Relaxed structures: UO3

In UO3, every U atom was replaced by Mo or W. Each began in the structure of UO3, and the atoms and the lattice relaxed within its symmetry.

UO3 (P6/mmm), unstable to distortion according to a learned potential, relaxed in PBEsol (VASP):
{"group": "P6/mmm", "cell": {"a": 3.876, "c": 4.106}, "sites": [["O", "1b", 0, 0, 0.5], ["O", "2c", "1/3", "2/3", 0], ["U", "1a", 0, 0, 0]]}

UO3 (P6/mmm), unstable to distortion according to a learned potential, relaxed in rVV10 (VASP):
{"group": "P6/mmm", "cell": {"a": 3.95, "c": 4.165}, "sites": [["O", "1b", 0, 0, 0.5], ["O", "2c", "1/3", "2/3", 0], ["U", "1a", 0, 0, 0]]}

UO3 (P6/mmm), unstable to distortion according to a learned potential, relaxed in r2SCAN+rVV10 (our DFT code):
{"group": "P6/mmm", "cell": {"a": 3.888, "c": 4.11}, "sites": [["O", "1b", 0, 0, 0.5], ["O", "2c", "1/3", "2/3", 0], ["U", "1a", 0, 0, 0]]}

UO3 (P6/mmm), unstable to distortion according to a learned potential, relaxed in SCAN+rVV10 (VASP):
{"group": "P6/mmm", "cell": {"a": 3.875, "c": 4.095}, "sites": [["O", "1b", 0, 0, 0.5], ["O", "2c", "1/3", "2/3", 0], ["U", "1a", 0, 0, 0]]}

MoO3 (P6/mmm), unstable to distortion according to a learned potential, relaxed in r2SCAN (VASP):
{"group": "P6/mmm", "cell": {"a": 3.611, "c": 3.76}, "sites": [["Mo", "1a", 0, 0, 0], ["O", "1b", 0, 0, 0.5], ["O", "2c", "1/3", "2/3", 0]]}

MoO3 (P6/mmm), unstable to distortion according to a learned potential, relaxed in PBEsol (VASP):
{"group": "P6/mmm", "cell": {"a": 3.599, "c": 3.758}, "sites": [["Mo", "1a", 0, 0, 0], ["O", "1b", 0, 0, 0.5], ["O", "2c", "1/3", "2/3", 0]]}

MoO3 (P6/mmm), unstable to distortion according to a learned potential, relaxed in r2SCAN+rVV10 (our DFT code):
{"group": "P6/mmm", "cell": {"a": 3.6, "c": 3.751}, "sites": [["Mo", "1a", 0, 0, 0], ["O", "1b", 0, 0, 0.5], ["O", "2c", "1/3", "2/3", 0]]}

MoO3 (P6/mmm), unstable to distortion according to a learned potential, relaxed in SCAN+rVV10 (VASP):
{"group": "P6/mmm", "cell": {"a": 3.601, "c": 3.75}, "sites": [["Mo", "1a", 0, 0, 0], ["O", "1b", 0, 0, 0.5], ["O", "2c", "1/3", "2/3", 0]]}

WO3 (P6/mmm), relaxed in r2SCAN (VASP) (doubtful: two programs disagree under PBEsol):
{"group": "P6/mmm", "cell": {"a": 3.614, "c": 3.782}, "sites": [["O", "1b", 0, 0, 0.5], ["O", "2c", "1/3", "2/3", 0], ["W", "1a", 0, 0, 0]]}

WO3 (P6/mmm), relaxed in PBEsol (VASP) (doubtful: two programs disagree under PBEsol):
{"group": "P6/mmm", "cell": {"a": 3.607, "c": 3.784}, "sites": [["O", "1b", 0, 0, 0.5], ["O", "2c", "1/3", "2/3", 0], ["W", "1a", 0, 0, 0]]}

WO3 (P6/mmm), relaxed in rVV10 (VASP):
{"group": "P6/mmm", "cell": {"a": 3.66, "c": 3.818}, "sites": [["O", "1b", 0, 0, 0.5], ["O", "2c", "1/3", "2/3", 0], ["W", "1a", 0, 0, 0]]}

WO3 (P6/mmm), relaxed in r2SCAN+rVV10 (our DFT code):
{"group": "P6/mmm", "cell": {"a": 3.598, "c": 3.766}, "sites": [["O", "1b", 0, 0, 0.5], ["O", "2c", "1/3", "2/3", 0], ["W", "1a", 0, 0, 0]]}

WO3 (P6/mmm), relaxed in SCAN+rVV10 (VASP):
{"group": "P6/mmm", "cell": {"a": 3.602, "c": 3.768}, "sites": [["O", "1b", 0, 0, 0.5], ["O", "2c", "1/3", "2/3", 0], ["W", "1a", 0, 0, 0]]}

WO3 (P6/mmm), held on the lattice of UO3, relaxed in r2SCAN (VASP):
{"group": "P6/mmm", "cell": {"a": 3.893, "c": 4.116}, "sites": [["O", "1b", 0, 0, 0.5], ["O", "2c", "1/3", "2/3", 0], ["W", "1a", 0, 0, 0]]}

WO3 (P6/mmm), held on the lattice of UO3, relaxed in PBEsol (VASP):
{"group": "P6/mmm", "cell": {"a": 3.876, "c": 4.106}, "sites": [["O", "1b", 0, 0, 0.5], ["O", "2c", "1/3", "2/3", 0], ["W", "1a", 0, 0, 0]]}

WO3 (P6/mmm), held on the lattice of UO3, relaxed in r2SCAN+rVV10 (our DFT code):
{"group": "P6/mmm", "cell": {"a": 3.888, "c": 4.11}, "sites": [["O", "1b", 0, 0, 0.5], ["O", "2c", "1/3", "2/3", 0], ["W", "1a", 0, 0, 0]]}

WO3 (P6/mmm), held on the lattice of UO3, relaxed in SCAN+rVV10 (VASP):
{"group": "P6/mmm", "cell": {"a": 3.875, "c": 4.095}, "sites": [["O", "1b", 0, 0, 0.5], ["O", "2c", "1/3", "2/3", 0], ["W", "1a", 0, 0, 0]]}
